Relaxed structures: BaCoSnSe4

In BaCoSnSe4, every Se atom was replaced by S or Te. Each began in the structure of BaCoSnSe4, and the atoms and the lattice relaxed within its symmetry.

BaCoSnS4 (I-4), held on the lattice of BaCoSnSe4, spin-polarized, relaxed in PBE (VASP):
{"group": "I-4", "cell": {"a": 8.274, "c": 6.32}, "sites": [["Ba", "2a", 0, 0, 0], ["Co", "2c", 0, 0.5, 0.25], ["S", "8g", 0.1454, 0.3415, 0.4868], ["Sn", "2d", 0, 0.5, 0.75]]}
